Relaxed structures: HfTa3N6

One point defect at a time was put into HfTa3N6: N vacancy (site 5 of 6); Ta vacancy (site 1 of 3); Ta vacancy (site 3 of 3). The perfect cell has 40 atoms. Its lattice was held, and the atoms relaxed.

HfTa3N6 (P21/m), relaxed in r2SCAN:
{"group": "P2_1/m", "cell": {"a": 8.541, "b": 3.075, "c": 8.711, "beta": 108.01}, "sites": [["Hf", "2e", 0.0502, 0.75, 0.1915], ["N", "2e", 0.079, 0.25, 0.4079], ["N", "2e", 0.124, 0.75, 0.9635], ["N", "2e", 0.1994, 0.25, 0.7446], ["N", "2e", 0.2657, 0.25, 0.2316], ["N", "2e", 0.3986, 0.75, 0.5633], ["N", "2e", 0.4741, 0.75, 0.1099], ["Ta", "2e", 0.168, 0.75, 0.5818], ["Ta", "2e", 0.3151, 0.25, 0.9841], ["Ta", "2e", 0.4326, 0.75, 0.3259]]}

HfTa3N6 (P21/m), relaxed in PBEsol:
{"group": "P2_1/m", "cell": {"a": 8.506, "b": 3.06, "c": 8.667, "beta": 107.96}, "sites": [["Hf", "2e", 0.0495, 0.75, 0.1919], ["N", "2e", 0.0797, 0.25, 0.4066], ["N", "2e", 0.1247, 0.75, 0.964], ["N", "2e", 0.1984, 0.25, 0.7449], ["N", "2e", 0.2641, 0.25, 0.2317], ["N", "2e", 0.3988, 0.75, 0.5639], ["N", "2e", 0.4766, 0.75, 0.1114], ["Ta", "2e", 0.1676, 0.75, 0.5809], ["Ta", "2e", 0.3157, 0.25, 0.9849], ["Ta", "2e", 0.4313, 0.75, 0.3265]]}

A neutral N vacancy (site 5 of 6) in HfTa3N6 (P21/m), 40-atom cell, relaxed in r2SCAN:
39
Lattice="0 -6.149 0 8.541 0 -0.0037 -2.6898 3.0745 8.2858" pbc="T T T"
Ta 5.769 -0.769 0.147
Ta 5.855 -3.843 0.185
N 7.369 -5.34 0.364
N 7.369 -2.347 0.364
N 3.77 -3.843 0.836
N 3.755 -0.769 0.908
Hf 0.037 -3.843 1.613
Hf -0.125 -0.769 1.567
N 1.708 -5.373 1.904
N 1.708 -2.314 1.904
N 6.118 -0.769 2.107
Ta 3.114 -3.843 2.713
Ta 2.76 -0.769 2.665
N -0.452 -2.337 3.325
N -0.452 0.799 3.325
Ta 5.973 -2.283 3.481
Ta 5.973 0.745 3.481
N 3.948 -2.26 3.658
N 3.948 0.722 3.658
N 1.899 -3.843 4.655
N 1.87 -0.769 4.698
Ta -0.108 -3.843 4.822
Ta -0.144 -0.769 4.778
N 6.255 -3.843 4.869
N 6.24 -0.769 4.873
Ta 2.999 -2.302 5.613
Ta 2.999 0.764 5.613
N -0.343 -2.294 6.141
N -0.343 0.757 6.141
N 4.192 -0.769 6.394
N 4.188 2.306 6.398
Hf 5.929 -2.309 6.692
Hf 5.929 0.772 6.692
N 2.08 -2.303 7.373
N 2.08 0.765 7.373
N -1.524 -0.769 7.971
N -1.567 2.306 7.965
Ta 0.043 -2.316 8.133
Ta 0.043 0.779 8.133

A neutral N vacancy (site 5 of 6) in HfTa3N6 (P21/m), 40-atom cell, relaxed in PBEsol:
39
Lattice="0 -6.1208 0 8.5063 0 0.0012 -2.6742 3.0604 8.2444" pbc="T T T"
Ta 5.747 -0.765 0.146
Ta 5.827 -3.825 0.162
N 7.331 -5.315 0.366
N 7.331 -2.336 0.366
N 3.772 -3.825 0.836
N 3.754 -0.765 0.917
Hf 0.023 -3.825 1.604
Hf -0.119 -0.765 1.566
N 1.687 -5.343 1.896
N 1.687 -2.308 1.896
N 6.1 -0.765 2.106
Ta 3.063 -3.825 2.695
Ta 2.746 -0.765 2.663
N -0.442 -2.328 3.299
N -0.442 0.798 3.299
Ta 5.952 -2.267 3.486
Ta 5.952 0.737 3.486
N 3.936 -2.251 3.635
N 3.936 0.721 3.635
N 1.894 -3.825 4.629
Ta -0.133 -0.765 4.744
N 1.87 -0.765 4.679
Ta -0.103 -3.825 4.794
N 6.223 -3.825 4.865
N 6.205 -0.765 4.869
Ta 3.011 -2.294 5.578
Ta 3.011 0.763 5.578
N -0.346 -2.282 6.111
N -0.346 0.752 6.111
N 4.194 -0.765 6.372
N 4.19 2.295 6.376
Hf 5.915 -2.298 6.663
Hf 5.915 0.768 6.663
N 2.063 -2.295 7.325
N 2.063 0.765 7.325
N -1.508 -0.765 7.937
N -1.549 2.295 7.933
Ta 0.048 -2.307 8.097
Ta 0.048 0.776 8.097

A neutral Ta vacancy (site 1 of 3) in HfTa3N6 (P21/m), 40-atom cell, relaxed in r2SCAN:
39
Lattice="0 -6.149 0 8.541 0 -0.0037 -2.6898 3.0745 8.2858" pbc="T T T"
Ta 5.805 -3.843 0.117
Ta 5.791 -0.769 0.156
N 7.374 -5.379 0.328
N 7.374 -2.307 0.328
N 3.709 -0.769 0.829
N 3.738 -3.843 0.853
Hf -0.093 -0.769 1.6
Hf -0.099 -3.843 1.736
N 1.681 -5.37 1.933
N 1.681 -2.316 1.933
N 6.111 -3.843 2.123
N 6.028 -0.769 2.101
Ta 2.948 -0.769 2.685
Ta 2.877 -3.843 2.756
N -0.466 -2.181 3.238
N -0.466 0.643 3.238
Ta 6.142 -2.352 3.519
Ta 6.142 0.815 3.519
N 3.962 -2.282 3.587
N 3.962 0.745 3.587
N 2.005 -3.843 4.65
N 1.914 -0.769 4.657
N 6.194 -3.843 4.899
Ta -0.112 -0.769 4.89
N 6.247 -0.769 4.931
Ta 2.932 -2.343 5.543
Ta 2.932 0.806 5.543
N -0.302 -2.184 6.227
N -0.302 0.647 6.227
N 4.189 -0.769 6.377
N 4.193 2.306 6.364
Hf 5.94 -2.301 6.687
Hf 5.94 0.764 6.687
N 2.135 -2.306 7.399
N 2.135 0.768 7.399
N -1.568 2.306 7.935
N -1.614 -0.769 8.014
Ta 0.046 -2.295 8.117
Ta 0.046 0.758 8.117

A neutral Ta vacancy (site 1 of 3) in HfTa3N6 (P21/m), 40-atom cell, relaxed in PBEsol:
39
Lattice="0 -6.1208 0 8.5063 0 0.0012 -2.6742 3.0604 8.2444" pbc="T T T"
Ta 5.777 -3.825 0.12
Ta 5.769 -0.765 0.152
N 7.341 -5.353 0.326
N 7.341 -2.298 0.326
N 3.717 -0.765 0.841
N 3.738 -3.825 0.865
Hf -0.094 -0.765 1.589
Hf -0.104 -3.825 1.722
N 1.661 -5.348 1.923
N 1.661 -2.303 1.923
N 6.095 -3.825 2.117
N 6.027 -0.765 2.097
Ta 2.858 -3.825 2.749
Ta 2.917 -0.765 2.675
N -0.447 -2.176 3.231
N -0.447 0.646 3.231
Ta 6.111 -2.338 3.513
Ta 6.111 0.808 3.513
N 3.957 -2.274 3.573
N 3.957 0.743 3.573
N 1.985 -3.825 4.627
N 1.909 -0.765 4.627
Ta -0.108 -0.765 4.84
N 6.175 -3.825 4.899
N 6.208 -0.765 4.922
Ta 2.934 -2.33 5.515
Ta 2.934 0.8 5.515
N -0.31 -2.177 6.191
N -0.31 0.647 6.191
N 4.183 -0.765 6.347
N 4.192 2.295 6.335
Hf 5.922 -2.29 6.653
Hf 5.922 0.76 6.653
N 2.112 -2.295 7.353
N 2.112 0.765 7.353
N -1.546 2.295 7.902
N -1.59 -0.765 7.979
Ta 0.051 -2.286 8.081
Ta 0.051 0.756 8.081

A neutral Ta vacancy (site 3 of 3) in HfTa3N6 (P21/m), 40-atom cell, relaxed in r2SCAN:
39
Lattice="0 -6.149 0 8.541 0 -0.0037 -2.6898 3.0745 8.2858" pbc="T T T"
Ta 5.809 -0.769 0.117
N 7.524 -5.501 0.331
N 7.524 -2.186 0.331
N 3.568 -3.843 0.865
N 3.764 -0.769 0.925
Hf -0.304 -3.843 1.359
Hf -0.04 -0.769 1.564
N 1.683 -5.422 1.953
N 1.683 -2.265 1.953
N 6.134 -0.769 2.129
N 6.086 -3.843 2.183
Ta 2.841 -3.843 2.698
Ta 2.867 -0.769 2.761
N -0.415 -2.302 3.405
Ta 5.974 -2.347 3.386
N -0.415 0.765 3.405
Ta 5.974 0.81 3.386
N 3.956 -2.318 3.593
N 3.956 0.781 3.593
N 1.888 -3.843 4.681
N 1.891 -0.769 4.711
Ta -0.111 -3.843 4.751
N 6.274 -3.843 4.935
Ta -0.197 -0.769 4.882
N 6.272 -0.769 4.925
Ta 2.977 -2.277 5.698
Ta 2.977 0.739 5.698
N -0.271 -2.311 6.167
N -0.271 0.773 6.167
N 4.226 -0.769 6.255
N 4.197 2.306 6.364
Hf 5.959 -2.311 6.711
Hf 5.959 0.774 6.711
N 2.054 -2.407 7.362
N 2.054 0.87 7.362
N -1.594 -0.769 7.917
N -1.479 2.306 7.935
Ta 0.123 -2.317 8.175
Ta 0.123 0.779 8.175

A neutral Ta vacancy (site 3 of 3) in HfTa3N6 (P21/m), 40-atom cell, relaxed in PBEsol:
39
Lattice="0 -6.1208 0 8.5063 0 0.0012 -2.6742 3.0604 8.2444" pbc="T T T"
Ta 5.785 -0.765 0.113
N 7.483 -5.467 0.328
N 7.483 -2.184 0.328
N 3.577 -3.825 0.874
N 3.767 -0.765 0.938
Hf -0.275 -3.825 1.377
Hf -0.054 -0.765 1.563
N 1.66 -5.391 1.941
N 1.66 -2.26 1.941
N 6.121 -0.765 2.115
N 6.064 -3.825 2.161
Ta 2.847 -3.825 2.698
Ta 2.838 -0.765 2.742
N -0.401 -2.29 3.372
Ta 5.954 -2.335 3.38
N -0.401 0.759 3.372
Ta 5.954 0.805 3.38
N 3.941 -2.303 3.589
N 3.941 0.773 3.589
Ta -0.11 -3.825 4.731
N 1.884 -3.825 4.664
N 1.88 -0.765 4.693
Ta -0.189 -0.765 4.845
N 6.241 -3.825 4.918
N 6.235 -0.765 4.906
Ta 2.981 -2.268 5.663
Ta 2.981 0.738 5.663
N -0.28 -2.305 6.136
N -0.28 0.774 6.136
N 4.231 -0.765 6.234
N 4.201 2.295 6.334
Hf 5.937 -2.3 6.678
Hf 5.937 0.769 6.678
N 2.032 -2.394 7.317
N 2.032 0.864 7.317
N -1.563 -0.765 7.888
N -1.472 2.295 7.903
Ta 0.117 -2.304 8.141
Ta 0.117 0.774 8.141
